Relaxed structures: WO3

Biaxial strain was applied to WO3 in the (110) plane. Positive strain is tensile. The atoms and the rest of the lattice relaxed, so that the only stress is the imposed one.

WO3 (P4/nmm), -1% biaxial strain in the (110) plane, relaxed in PBE (ABINIT) (doubtful):
{"group": "Cmme", "cell": {"a": 7.478, "b": 7.564, "c": 3.958}, "sites": [["O", "4c", 0, 0, 0], ["O", "4e", 0.25, 0.25, 0], ["O", "4g", 0, 0.25, 0.4895], ["W", "4g", 0, 0.25, 0.9325]]}

WO3 (P4/nmm), -2% biaxial strain in the (110) plane, relaxed in PBE (ABINIT) (doubtful):
{"group": "Cmme", "cell": {"a": 7.403, "b": 7.575, "c": 3.918}, "sites": [["O", "4c", 0, 0, 0], ["O", "4e", 0.25, 0.25, 0], ["O", "4g", 0, 0.25, 0.4846], ["W", "4g", 0, 0.25, 0.9322]]}

WO3 (P4/nmm), -3% biaxial strain in the (110) plane, other dimensions held, relaxed in PBE (ABINIT) (doubtful):
{"group": "Cmme", "cell": {"a": 7.327, "b": 7.554, "c": 3.878}, "sites": [["O", "4c", 0, 0, 0], ["O", "4e", 0.25, 0.25, 0], ["O", "4g", 0, 0.25, 0.4785], ["W", "4g", 0, 0.25, 0.9302]]}
